Relaxed structures: Cu2GaAlO4

Films of Cu2GaAlO4 with (001) faces were cut to different thicknesses. Each has the bulk's composition, and bare surfaces. Indices refer to the conventional cell of the ordered crystal (Pnnm). On the hexagonal axes of the simpler crystal in which Al and Ga aren't told apart, (001) is of the type {11-20}. The in-plane lattice was held at the bulk's, and all atoms relaxed.

Cu2GaAlO4 (Pnnm), relaxed in PBEsol (VASP):
{"group": "Pnnm", "cell": {"a": 5.054, "b": 11.355, "c": 2.91}, "sites": [["Al", "2c", 0, 0.5, 0], ["Cu", "4g", 0.1666, 0.2507, 0.5], ["Ga", "2a", 0, 0, 0], ["O", "4g", 0.1567, 0.4135, 0.5], ["O", "4g", 0.1771, 0.0878, 0.5]]}

The (001) surface of Cu2GaAlO4 (Pnnm), 4.4 Å film, relaxed in PBEsol (VASP):
24
Lattice="5.0545 0 0 0 11.3547 0 0 0 15.9097" pbc="T T F"
O 1.081 0.97 6.432
O 3.974 10.384 6.432
O 0.995 4.688 6.504
O 4.059 6.666 6.504
Cu 1.082 2.827 6.584
Ga 2.527 5.677 6.604
Cu 3.972 8.528 6.584
Al 2.527 0 6.669
Ga 0 0 7.955
O 3.415 1.01 7.955
Cu 3.434 2.83 7.955
O 3.532 4.634 7.955
Al 0 5.677 7.955
O 1.522 6.721 7.955
Cu 1.62 8.524 7.955
O 1.64 10.344 7.955
Al 2.527 0 9.241
Cu 1.082 2.827 9.325
Ga 2.527 5.677 9.306
Cu 3.972 8.528 9.325
O 0.995 4.688 9.406
O 4.059 6.666 9.406
O 1.081 0.97 9.477
O 3.974 10.384 9.477

The (001) surface of Cu2GaAlO4 (Pnnm), 5.8 Å film, relaxed in PBEsol (VASP):
32
Lattice="5.0545 0 0 0 11.3547 0 0 0 17.3646" pbc="T T F"
O 1.112 0.962 6.418
O 1.002 4.682 6.433
O 4.052 6.673 6.433
O 3.943 10.392 6.418
Cu 1.1 2.823 6.558
Cu 3.955 8.531 6.558
Ga 2.527 5.677 6.698
Al 2.527 0 6.848
Ga 0 0 7.723
Al 0 5.677 7.698
O 3.521 4.651 7.958
O 1.533 6.704 7.958
O 3.426 0.996 8.058
Cu 3.449 2.831 8.075
Cu 1.605 8.523 8.075
O 1.628 10.359 8.058
Cu 0.922 2.846 9.29
O 0.899 4.682 9.306
O 4.156 6.673 9.306
Cu 4.132 8.509 9.29
O 0.994 1.026 9.407
O 4.06 10.328 9.407
Ga 2.527 5.677 9.642
Al 2.527 0 9.666
Al 0 5.677 10.517
Ga 0 0 10.667
Cu 3.627 2.854 10.806
Cu 1.428 8.501 10.806
O 3.53 0.996 10.932
O 3.639 4.715 10.947
O 1.416 6.64 10.947
O 1.525 10.359 10.932

The (001) surface of Cu2GaAlO4 (Pnnm), 7.3 Å film, relaxed in PBEsol (VASP):
40
Lattice="5.0545 0 0 0 11.3547 0 0 0 18.8195" pbc="T T F"
O 1.081 0.961 6.416
O 3.974 10.394 6.416
O 0.985 4.678 6.505
O 4.07 6.676 6.505
Cu 1.078 2.819 6.587
Ga 2.527 5.677 6.63
Cu 3.976 8.535 6.587
Al 2.527 0 6.735
Ga 0 0 7.829
Al 0 5.677 7.872
O 3.374 1.002 7.997
O 3.485 4.654 7.955
O 1.569 6.701 7.955
O 1.681 10.353 7.997
Cu 3.4 2.833 8.05
Cu 1.655 8.522 8.05
Al 2.527 0 9.41
O 0.904 0.986 9.41
Cu 0.879 2.846 9.41
O 0.825 4.711 9.41
Ga 2.527 5.677 9.41
O 4.229 6.644 9.41
Cu 4.175 8.509 9.41
O 4.151 10.369 9.41
O 3.374 1.002 10.822
Cu 3.4 2.833 10.769
Cu 1.655 8.522 10.769
O 1.681 10.353 10.822
O 3.485 4.654 10.865
Al 0 5.677 10.947
O 1.569 6.701 10.865
Ga 0 0 10.99
Al 2.527 0 12.084
Cu 1.078 2.819 12.232
Ga 2.527 5.677 12.189
Cu 3.976 8.535 12.232
O 0.985 4.678 12.314
O 4.07 6.676 12.314
O 1.081 0.961 12.404
O 3.974 10.394 12.404
